Crystal record: Nb3IrRu2 (P4/mmm)

This crystal was modelled from Nb3IrPt2 (P4/mmm) by replacing Pt by Ru.

Our DFT code relaxed the cell in r2SCAN, with our DFT code's soft PAW datasets, plane waves to 500 eV, Gaussian smearing of 0.1 eV. A copy was also relaxed with the hybrid HSE06 (our DFT code), PBEsol (our DFT code) and the machine-learned potential PET-OMat-S.

Computing times, on virtual CPUs of a shared AMD EPYC server
Method | k-points | One run
r2SCAN (our DFT code) | 14×14×3 | 46 s on 1 CPU
PBEsol (our DFT code) | 14×14×3 | 31 s on 1 CPU
MS0 (VASP) | 14×14×3 | not given
r2SCAN (our DFT code, second run) | 14×14×3 | 72 s on 1 CPU
HSE06 (our DFT code) | 11×11×3 | 32 s on 4 CPUs
PET-OMat-S | n/a | under 1 s on 1 CPU
One run is the wall time to compute the 6-atom cell from scratch, at fixed geometry with those k-points, plus any analysis of its bands, orbitals and charges, which differs between methods.

HSE06 tends to make a metal's bands too wide and its moments too large, so a GGA is often nearer to measurement. The density of states is a broadened average over interpolated bands, and can be 20% or more from the value at the Fermi level itself.

Property | Method and value
Formation energy (eV/atom) | r2SCAN gives −0.327, HSE06 gives −0.419, PBEsol gives −0.265, PET-OMat-S gives −0.250
Volume per atom (Å³) | r2SCAN gives 15.90, HSE06 gives 15.69, PBEsol gives 15.59, PET-OMat-S gives 16.20
Bulk modulus (GPa) | HSE06 gives 263, PBEsol gives 255, PET-OMat-S gives 228
Density of states at E_F (states/eV per atom) | r2SCAN gives 0.77, HSE06 gives 0.58, PBEsol gives 0.88
Shear modulus (GPa) | HSE06 gives 88, PBEsol gives 75, PET-OMat-S gives 62
Debye temperature from elasticity (K) | HSE06 gives 364, PBEsol gives 336, PET-OMat-S gives 308
Highest phonon at Γ (cm⁻¹) | r2SCAN gives 233, PBEsol gives 228, PET-OMat-S gives 210

It has no band gap in r2SCAN, and the states at the Fermi level are mainly Nb d and Ru d. It has none in HSE06 either.

At 0 K, r2SCAN finds no imaginary vibration at the zone centre.

The crystal is tetragonal (P4/mmm). Its primitive cell in POSCAR format:
Nb3IrRu2
1.0
2.9922 0 0
0 2.9922 0
0 0 10.6552
Nb Ir Ru
3 1 2
Direct
0 0 0
0 0 0.3251
0 0 0.6749
0.5 0.5 0.5
0.5 0.5 0.1501
0.5 0.5 0.8499